Relaxed structures: Cd2HgZnS4

Biaxial strain was applied to Cd2HgZnS4 in the (0001) plane. Positive strain is tensile. Indices refer to the conventional cell of the ordered crystal (P3m1). The atoms and the rest of the lattice relaxed, so that the only stress is the imposed one.

Cd2HgZnS4 (P3m1), relaxed in PBE+D3(BJ) (CP2K):
{"group": "P3m1", "cell": {"a": 4.066, "c": 13.49}, "sites": [["Cd", "1a", 0, 0, 0.2498], ["Cd", "1c", "2/3", "1/3", 0.5074], ["Hg", "1c", "2/3", "1/3", 0.9868], ["S", "1a", 0, 0, 0.0617], ["S", "1a", 0, 0, 0.5765], ["S", "1c", "2/3", "1/3", 0.3197], ["S", "1c", "2/3", "1/3", 0.7975], ["Zn", "1a", 0, 0, 0.7489]]}

Cd2HgZnS4 (P3m1), -1.6% biaxial strain in the (0001) plane, relaxed in r2SCAN (VASP):
{"group": "P3m1", "cell": {"a": 4.003, "c": 13.634}, "sites": [["Cd", "1a", 0, 0, 0.2479], ["Cd", "1c", "2/3", "1/3", 0.5058], ["Hg", "1c", "2/3", "1/3", 0.9847], ["S", "1a", 0, 0, 0.063], ["S", "1a", 0, 0, 0.5783], ["S", "1c", "2/3", "1/3", 0.3209], ["S", "1c", "2/3", "1/3", 0.799], ["Zn", "1a", 0, 0, 0.7487]]}

Cd2HgZnS4 (P3m1), -1.6% biaxial strain in the (0001) plane, relaxed in PBE (GPAW):
{"group": "P3m1", "cell": {"a": 4.041, "c": 13.699}, "sites": [["Cd", "1a", 0, 0, 0.2492], ["Cd", "1c", "2/3", "1/3", 0.5057], ["Hg", "1c", "2/3", "1/3", 0.9861], ["S", "1a", 0, 0, 0.0638], ["S", "1a", 0, 0, 0.5764], ["S", "1c", "2/3", "1/3", 0.3203], ["S", "1c", "2/3", "1/3", 0.7988], ["Zn", "1a", 0, 0, 0.7479]]}

Cd2HgZnS4 (P3m1), -1.6% biaxial strain in the (0001) plane, relaxed in PBE+D3(BJ) (CP2K):
{"group": "P3m1", "cell": {"a": 4.0, "c": 13.667}, "sites": [["Cd", "1a", 0, 0, 0.2479], ["Cd", "1c", "2/3", "1/3", 0.5058], ["Hg", "1c", "2/3", "1/3", 0.9844], ["S", "1a", 0, 0, 0.0631], ["S", "1a", 0, 0, 0.5785], ["S", "1c", "2/3", "1/3", 0.3213], ["S", "1c", "2/3", "1/3", 0.7988], ["Zn", "1a", 0, 0, 0.7483]]}

Cd2HgZnS4 (P3m1), -0.8% biaxial strain in the (0001) plane, relaxed in r2SCAN (VASP):
{"group": "P3m1", "cell": {"a": 4.035, "c": 13.545}, "sites": [["Cd", "1a", 0, 0, 0.2488], ["Cd", "1c", "2/3", "1/3", 0.5066], ["Hg", "1c", "2/3", "1/3", 0.986], ["S", "1a", 0, 0, 0.0622], ["S", "1a", 0, 0, 0.5772], ["S", "1c", "2/3", "1/3", 0.32], ["S", "1c", "2/3", "1/3", 0.7984], ["Zn", "1a", 0, 0, 0.749]]}

Cd2HgZnS4 (P3m1), -0.8% biaxial strain in the (0001) plane, relaxed in PBE (GPAW):
{"group": "P3m1", "cell": {"a": 4.073, "c": 13.615}, "sites": [["Cd", "1a", 0, 0, 0.25], ["Cd", "1c", "2/3", "1/3", 0.5064], ["Hg", "1c", "2/3", "1/3", 0.9873], ["S", "1a", 0, 0, 0.0631], ["S", "1a", 0, 0, 0.5754], ["S", "1c", "2/3", "1/3", 0.3195], ["S", "1c", "2/3", "1/3", 0.7983], ["Zn", "1a", 0, 0, 0.7482]]}

Cd2HgZnS4 (P3m1), -0.8% biaxial strain in the (0001) plane, relaxed in PBE+D3(BJ) (CP2K):
{"group": "P3m1", "cell": {"a": 4.033, "c": 13.58}, "sites": [["Cd", "1a", 0, 0, 0.2489], ["Cd", "1c", "2/3", "1/3", 0.5066], ["Hg", "1c", "2/3", "1/3", 0.9856], ["S", "1a", 0, 0, 0.0624], ["S", "1a", 0, 0, 0.5775], ["S", "1c", "2/3", "1/3", 0.3205], ["S", "1c", "2/3", "1/3", 0.7982], ["Zn", "1a", 0, 0, 0.7486]]}

Cd2HgZnS4 (P3m1), +0.8% biaxial strain in the (0001) plane, relaxed in r2SCAN (VASP):
{"group": "P3m1", "cell": {"a": 4.1, "c": 13.363}, "sites": [["Cd", "1a", 0, 0, 0.2506], ["Cd", "1c", "2/3", "1/3", 0.5081], ["Hg", "1c", "2/3", "1/3", 0.9885], ["S", "1a", 0, 0, 0.0606], ["S", "1a", 0, 0, 0.5752], ["S", "1c", "2/3", "1/3", 0.3181], ["S", "1c", "2/3", "1/3", 0.7973], ["Zn", "1a", 0, 0, 0.7499]]}

Cd2HgZnS4 (P3m1), +0.8% biaxial strain in the (0001) plane, relaxed in PBE (GPAW):
{"group": "P3m1", "cell": {"a": 4.139, "c": 13.448}, "sites": [["Cd", "1a", 0, 0, 0.2518], ["Cd", "1c", "2/3", "1/3", 0.5079], ["Hg", "1c", "2/3", "1/3", 0.9897], ["S", "1a", 0, 0, 0.0617], ["S", "1a", 0, 0, 0.5734], ["S", "1c", "2/3", "1/3", 0.3179], ["S", "1c", "2/3", "1/3", 0.7972], ["Zn", "1a", 0, 0, 0.7488]]}

Cd2HgZnS4 (P3m1), +0.8% biaxial strain in the (0001) plane, relaxed in PBE+D3(BJ) (CP2K):
{"group": "P3m1", "cell": {"a": 4.098, "c": 13.392}, "sites": [["Cd", "1a", 0, 0, 0.2502], ["Cd", "1c", "2/3", "1/3", 0.5081], ["Hg", "1c", "2/3", "1/3", 0.9878], ["S", "1a", 0, 0, 0.0604], ["S", "1a", 0, 0, 0.576], ["S", "1c", "2/3", "1/3", 0.3184], ["S", "1c", "2/3", "1/3", 0.7969], ["Zn", "1a", 0, 0, 0.7506]]}

Cd2HgZnS4 (P3m1), +1.6% biaxial strain in the (0001) plane, relaxed in r2SCAN (VASP):
{"group": "P3m1", "cell": {"a": 4.133, "c": 13.274}, "sites": [["Cd", "1a", 0, 0, 0.2516], ["Cd", "1c", "2/3", "1/3", 0.5089], ["Hg", "1c", "2/3", "1/3", 0.9898], ["S", "1a", 0, 0, 0.0599], ["S", "1a", 0, 0, 0.5741], ["S", "1c", "2/3", "1/3", 0.3172], ["S", "1c", "2/3", "1/3", 0.7967], ["Zn", "1a", 0, 0, 0.75]]}

Cd2HgZnS4 (P3m1), +1.6% biaxial strain in the (0001) plane, relaxed in PBE (GPAW):
{"group": "P3m1", "cell": {"a": 4.172, "c": 13.365}, "sites": [["Cd", "1a", 0, 0, 0.2526], ["Cd", "1c", "2/3", "1/3", 0.5086], ["Hg", "1c", "2/3", "1/3", 0.9908], ["S", "1a", 0, 0, 0.0611], ["S", "1a", 0, 0, 0.5725], ["S", "1c", "2/3", "1/3", 0.3171], ["S", "1c", "2/3", "1/3", 0.7967], ["Zn", "1a", 0, 0, 0.749]]}

Cd2HgZnS4 (P3m1), +1.6% biaxial strain in the (0001) plane, relaxed in PBE+D3(BJ) (CP2K):
{"group": "P3m1", "cell": {"a": 4.131, "c": 13.297}, "sites": [["Cd", "1a", 0, 0, 0.2508], ["Cd", "1c", "2/3", "1/3", 0.5088], ["Hg", "1c", "2/3", "1/3", 0.989], ["S", "1a", 0, 0, 0.0592], ["S", "1a", 0, 0, 0.5752], ["S", "1c", "2/3", "1/3", 0.3171], ["S", "1c", "2/3", "1/3", 0.7963], ["Zn", "1a", 0, 0, 0.7518]]}

Cd2HgZnS4 (P3m1), +1.6% biaxial strain in the (0001) plane, other dimensions held, relaxed in r2SCAN (VASP):
{"group": "P3m1", "cell": {"a": 4.133, "c": 13.455}, "sites": [["Cd", "1a", 0, 0, 0.251], ["Cd", "1c", "2/3", "1/3", 0.5083], ["Hg", "1c", "2/3", "1/3", 0.989], ["S", "1a", 0, 0, 0.0607], ["S", "1a", 0, 0, 0.5747], ["S", "1c", "2/3", "1/3", 0.3181], ["S", "1c", "2/3", "1/3", 0.7975], ["Zn", "1a", 0, 0, 0.749]]}

Cd2HgZnS4 (P3m1), +1.6% biaxial strain in the (0001) plane, other dimensions held, relaxed in PBE (GPAW):
{"group": "P3m1", "cell": {"a": 4.172, "c": 13.531}, "sites": [["Cd", "1a", 0, 0, 0.2519], ["Cd", "1c", "2/3", "1/3", 0.508], ["Hg", "1c", "2/3", "1/3", 0.9901], ["S", "1a", 0, 0, 0.0616], ["S", "1a", 0, 0, 0.5731], ["S", "1c", "2/3", "1/3", 0.3177], ["S", "1c", "2/3", "1/3", 0.7974], ["Zn", "1a", 0, 0, 0.7483]]}

Cd2HgZnS4 (P3m1), +1.6% biaxial strain in the (0001) plane, other dimensions held, relaxed in PBE+D3(BJ) (CP2K):
{"group": "P3m1", "cell": {"a": 4.131, "c": 13.493}, "sites": [["Cd", "1a", 0, 0, 0.251], ["Cd", "1c", "2/3", "1/3", 0.5083], ["Hg", "1c", "2/3", "1/3", 0.9885], ["S", "1a", 0, 0, 0.061], ["S", "1a", 0, 0, 0.575], ["S", "1c", "2/3", "1/3", 0.3187], ["S", "1c", "2/3", "1/3", 0.7971], ["Zn", "1a", 0, 0, 0.7486]]}
